Relaxed structures: Sr4CaS5

One point defect at a time was put into Sr4CaS5: S vacancy (next to 4 Ca and 2 Sr); S vacancy (next to 1 Ca and 5 Sr); H interstitial. The perfect cell has 30 atoms. Its lattice was held, and the atoms relaxed.

A neutral S vacancy (next to 4 Ca and 2 Sr) in Sr4CaS5 (I4/mmm), 30-atom cell, spin-polarized, relaxed in r2SCAN:
{"group": "Fmmm", "cell": {"a": 5.986, "b": 17.957, "c": 29.862}, "sites": [["Ca", "4a", 0, 0, 0], ["Ca", "8h", 0, 0.1713, 0.5], ["S", "8h", 0, 0.167, 0], ["S", "8i", 0, 0, 0.0965], ["S", "8i", 0, 0, 0.3015], ["S", "16m", 0, 0.1666, 0.1996], ["S", "16m", 0, 0.1668, 0.4033], ["Sr", "8i", 0, 0, 0.1991], ["Sr", "8i", 0, 0, 0.4044], ["Sr", "16m", 0, 0.1664, 0.0983], ["Sr", "16m", 0, 0.1665, 0.3011]]}

A neutral S vacancy (next to 4 Ca and 2 Sr) in Sr4CaS5 (I4/mmm), 30-atom cell, spin-polarized, relaxed in PBEsol:
{"group": "Fmmm", "cell": {"a": 5.914, "b": 17.743, "c": 29.506}, "sites": [["Ca", "4a", 0, 0, 0], ["Ca", "8h", 0, 0.1724, 0.5], ["S", "8h", 0, 0.1662, 0], ["S", "8i", 0, 0, 0.0962], ["S", "8i", 0, 0, 0.3016], ["S", "16m", 0, 0.1666, 0.1996], ["S", "16m", 0, 0.1666, 0.4036], ["Sr", "8i", 0, 0, 0.1993], ["Sr", "8i", 0, 0, 0.4034], ["Sr", "16m", 0, 0.1664, 0.0986], ["Sr", "16m", 0, 0.1666, 0.301]]}

A neutral S vacancy (next to 1 Ca and 5 Sr) in Sr4CaS5 (I4/mmm), 30-atom cell, spin-polarized, relaxed in r2SCAN:
29
Lattice="4.2326 4.2326 0 4.2326 -8.4652 0 2.1163 2.1163 -14.9309" pbc="T T T"
Ca 6.349 -2.116 -14.928
Ca 6.349 2.116 -14.928
S 6.343 -2.11 -12.039
Sr 4.217 0.016 -11.999
Sr 8.481 -0.016 -11.999
S 6.355 2.11 -12.039
Sr 4.233 4.233 -11.998
S 4.232 -4.232 -8.97
Sr 6.349 -2.117 -8.99
S 4.233 0 -8.97
Sr 2.116 2.116 -8.964
Sr 6.348 2.117 -8.99
S 4.233 4.233 -8.968
S 6.349 -2.117 -5.959
S 2.116 2.116 -5.955
S 6.348 2.117 -5.959
Sr 4.231 -4.231 -5.943
Sr 4.234 -0.002 -5.943
Sr 4.233 4.233 -5.943
S 4.233 -4.233 -2.892
Sr 2.118 -2.118 -2.933
Sr 6.347 -2.114 -2.933
S 4.232 0.001 -2.892
Sr 2.116 2.116 -2.933
S 4.233 4.233 -2.897
S 2.114 -2.114 0
S 6.351 -2.119 0
S 2.116 2.116 0.001
Ca 4.233 4.233 -0.034

A neutral S vacancy (next to 1 Ca and 5 Sr) in Sr4CaS5 (I4/mmm), 30-atom cell, spin-polarized, relaxed in PBEsol:
29
Lattice="4.1822 4.1822 0 4.1822 -8.3643 0 2.0911 2.0911 -14.7529" pbc="T T T"
S 4.171 0.011 -14.746
S 8.376 -0.011 -14.746
S 4.182 4.182 -14.741
S 6.274 -2.092 -11.894
Sr 4.184 -0.002 -11.85
Sr 8.363 0.002 -11.85
S 6.272 2.092 -11.894
Sr 4.182 4.182 -11.849
S 4.187 -4.187 -8.872
Sr 6.273 -2.09 -8.872
S 4.178 0.004 -8.872
Sr 6.274 2.09 -8.872
S 4.182 4.182 -8.876
Sr 2.091 2.091 -8.824
Sr 4.179 -4.179 -5.869
S 6.274 -2.092 -5.89
Sr 4.185 -0.003 -5.869
S 2.091 2.091 -5.883
S 6.272 2.092 -5.89
Sr 4.182 4.182 -5.872
S 4.183 -4.183 -2.854
Sr 2.095 -2.095 -2.905
Sr 6.269 -2.087 -2.905
S 4.181 0.001 -2.854
Sr 2.091 2.091 -2.905
S 4.182 4.182 -2.867
Ca 4.182 4.182 -0.069
Ca 4.184 -4.184 -0.005
Ca 4.18 0.002 -0.005

A neutral H interstitial in Sr4CaS5 (I4/mmm), 30-atom cell, spin-polarized, relaxed in r2SCAN:
31
Lattice="4.2326 4.2326 0 4.2326 -8.4652 0 2.1163 2.1163 -14.9309" pbc="T T T"
S 8.465 0 -14.927
Ca 2.121 2.121 -14.918
Ca 6.345 2.112 -14.918
Sr 8.463 -4.231 -11.999
S 6.349 -2.116 -12.038
Sr 4.235 -0.002 -11.999
Sr 8.465 0 -11.998
S 2.117 2.115 -12.038
S 6.348 2.117 -12.038
S 4.233 -4.233 -8.976
Sr 6.349 -2.116 -8.981
S 4.237 0.006 -8.971
Sr 2.111 2.111 -9
Sr 6.354 2.121 -9
S 4.228 4.226 -8.971
S 6.303 -6.361 -5.991
S 6.349 -2.116 -5.953
S 6.395 2.128 -5.991
Sr 4.233 -4.233 -5.947
Sr 4.246 0.03 -5.933
Sr 4.219 4.203 -5.933
H 4.233 2.116 -4.439
S 4.233 -4.233 -2.898
S 8.476 -4.189 -2.861
Sr 2.088 -2.129 -2.942
Sr 6.349 -2.116 -2.929
S 4.222 -0.043 -2.861
Sr 2.144 2.129 -2.942
Ca 4.233 -4.233 -0.004
S 2.111 -2.12 -0.002
S 2.122 2.12 -0.002

A neutral H interstitial in Sr4CaS5 (I4/mmm), 30-atom cell, spin-polarized, relaxed in PBEsol:
31
Lattice="4.1822 4.1822 0 4.1822 -8.3643 0 2.0911 2.0911 -14.7529" pbc="T T T"
S 8.364 0 -14.75
Ca 2.096 2.095 -14.741
Ca 6.268 2.087 -14.741
Sr 8.362 -4.18 -11.854
S 6.273 -2.091 -11.892
Sr 4.184 -0.002 -11.854
Sr 8.364 0 -11.853
S 2.092 2.09 -11.893
S 6.273 2.092 -11.893
S 4.182 -4.182 -8.866
Sr 6.273 -2.091 -8.872
S 4.187 0.006 -8.861
Sr 2.087 2.086 -8.891
Sr 6.278 2.096 -8.891
S 4.178 4.176 -8.861
S 6.229 -6.286 -5.919
Sr 4.182 -4.182 -5.875
S 6.273 -2.091 -5.882
Sr 4.196 0.034 -5.858
S 6.318 2.104 -5.919
Sr 4.169 4.148 -5.858
H 4.182 2.091 -4.389
S 4.182 -4.182 -2.866
Sr 2.058 -2.104 -2.914
Sr 6.273 -2.091 -2.897
Sr 2.124 2.104 -2.914
S 8.376 -4.14 -2.831
S 4.17 -0.042 -2.831
Ca 4.182 -4.182 -0.006
S 2.085 -2.094 -0.003
S 2.097 2.094 -0.003

A neutral H interstitial in Sr4CaS5 (I4/mmm), 30-atom cell, spin-polarized, relaxed in HSE06:
31
Lattice="4.2281 4.2281 0 4.2281 -8.4563 0 2.1141 2.1141 -14.9168" pbc="T T T"
S 8.456 0 -14.913
Ca 2.118 2.118 -14.905
Ca 6.339 2.111 -14.905
Sr 8.454 -4.227 -11.989
S 6.342 -2.114 -12.025
Sr 4.23 -0.002 -11.989
Sr 8.456 0 -11.988
S 2.115 2.113 -12.025
S 6.342 2.115 -12.025
S 4.228 -4.228 -8.967
Sr 6.342 -2.114 -8.973
S 4.232 0.005 -8.963
Sr 2.11 2.11 -8.989
Sr 6.346 2.118 -8.989
S 4.224 4.223 -8.963
S 6.304 -6.352 -5.98
S 6.38 2.123 -5.98
Sr 4.228 -4.228 -5.941
S 6.342 -2.114 -5.948
Sr 4.239 0.025 -5.93
Sr 4.217 4.204 -5.93
H 4.228 2.114 -4.435
S 4.228 -4.228 -2.896
S 8.465 -4.193 -2.865
Sr 2.091 -2.125 -2.937
Sr 6.342 -2.114 -2.926
S 4.219 -0.036 -2.865
Sr 2.137 2.125 -2.937
Ca 4.228 -4.228 -0.004
S 2.109 -2.117 -0.001
S 2.119 2.117 -0.001
